Crystal record: Al2S2Se (C2/m)

The starting structure is a calculated one from the Alexandria database (agm003393283).

r2SCAN+D3(BJ): meta-GGA DFT (VASP), gave the structure
HSE06+D3(BJ): hybrid DFT (VASP), at the r2SCAN+D3(BJ) geometry
rev-vdW-DF2: plane-wave DFT (VASP), relaxed for itself
SevenNet-l3i5+D3(BJ): machine-learned potential, relaxed for itself

Computing times, on virtual CPUs of a shared AMD EPYC server
Method | k-points | One run
r2SCAN+D3(BJ) (VASP) | 7×4×7 | not given
rev-vdW-DF2 (VASP) | 7×4×7 | not given
MS2 (GPAW) | 7×4×7 | 5.7 min on 8 CPUs
TASK (GPAW) | 7×4×7 | 7 min on 6 CPUs
HSE12s (VASP) | 4×3×4 | not given
HSE06+D3(BJ) (VASP) | 4×3×4 | not given
SevenNet-l3i5+D3(BJ) | n/a | under 1 s on 1 CPU
One run is the wall time to compute the 10-atom cell from scratch, at fixed geometry with those k-points, plus any analysis of its bands, orbitals and charges, which differs between methods.

The formation energy's elemental references include the S8 molecule.

Property | r2SCAN+D3(BJ) | HSE06+D3(BJ) | rev-vdW-DF2 | SevenNet-l3i5+D3(BJ)
Band gap (eV) | 2.46 | 2.87 | 1.92 | n/a
Formation energy (eV/atom) | −1.163 | n/a | −1.071 | −1.028
Volume per atom (Å³) | 20.99 | n/a | 21.16 | 19.98
Bulk modulus (GPa) | 36 | n/a | 35 | 32
Harmonic-mean electron mass (m_e) | 0.581 | n/a | n/a | n/a
Harmonic-mean hole mass (m_e) | 0.65 | n/a | 0.64 | n/a
Shear modulus (GPa) | 20 | n/a | 19 | 19

In r2SCAN+D3(BJ) the gap is indirect; the valence edge is mainly Se p.

At 0 K, rev-vdW-DF2 finds no imaginary vibration at the zone centre.

data_Al2S2Se
_symmetry_space_group_name_H-M 'C2/m'
_symmetry_Int_Tables_number 12
_cell_length_a 19.586
_cell_length_b 3.565
_cell_length_c 6.021
_cell_angle_alpha 90
_cell_angle_beta 93.1
_cell_angle_gamma 90
loop_
_atom_site_label
_atom_site_fract_x
_atom_site_fract_y
_atom_site_fract_z
Al1 0.1158 0 0.4237
Al2 0.6548 0 0.007
S1 0.1092 0 0.7889
S2 0.5637 0 0.2605
Se1 0.22 0 0.2322